PbSn2HgS4 (P2/m)

The starting structure is a calculated one from the Alexandria database (agm004858230).

How was it computed?
Structure relaxed by r2SCAN in the program VASP. Also run on that structure: the hybrid HSE06 (VASP). Relaxed separately: PBEsol (VASP).

Computing times, on virtual CPUs of a shared Intel Xeon server
Method | k-points | One run
r2SCAN (VASP) | 5×9×5 | not given
r2SCAN (GPAW) | 5×9×5 | 3.2 min on 8 CPUs
PBEsol (VASP) | 5×9×5 | not given
SCAN+rVV10 (VASP) | 5×9×5 | not given
HSE06 (VASP) | 6×10×6 | not given
One run is the wall time to compute the 8-atom cell from scratch, at fixed geometry with those k-points, plus any analysis of its bands, orbitals and charges, which differs between methods. HSE06 (VASP) takes its exact exchange from every second k-point along each axis.

A machine-learned potential finds that this structure, once disturbed, distorts and gains at least 31 meV per atom. The formation energy's elemental references include the S8 molecule. HSE06 tends to make a metal's bands too wide and its moments too large, so a GGA is often nearer to measurement. The density of states is a broadened average over interpolated bands, and can be 20% or more from the value at the Fermi level itself.

What does the calculation predict?
Property | Method and value
Formation energy (eV/atom) | r2SCAN gives −0.369, PBEsol gives −0.368
Volume per atom (Å³) | r2SCAN gives 24.12, PBEsol gives 23.29
Density of states at E_F (states/eV per atom) | r2SCAN gives 0.16, HSE06 gives 0.08, PBEsol gives 0.22

It has no band gap in r2SCAN. It has none in HSE06 either. Local-orbital LDA in the program SIESTA disagrees on the formation energy, giving −0.638 eV/atom.

What is known of its stability?
At 0 K, the machine-learned potential PET-OMAD-S finds it unstable, with imaginary vibration in a supercell of 64 atoms (down to 71i cm⁻¹).

Where are the atoms?
{"space_group": "P2/m (No. 10)", "abc_angstrom": [7.078, 4.097, 7.08], "angles": [90, 110.02, 90], "sites": [["S", "2m", 0.7467, 0, 0.2529], ["S", "2n", 0.2542, 0.5, 0.2591], ["Sn", "1f", 0, 0.5, 0.5], ["Sn", "1g", 0.5, 0, 0.5], ["Hg", "1e", 0.5, 0.5, 0], ["Pb", "1a", 0, 0, 0]]}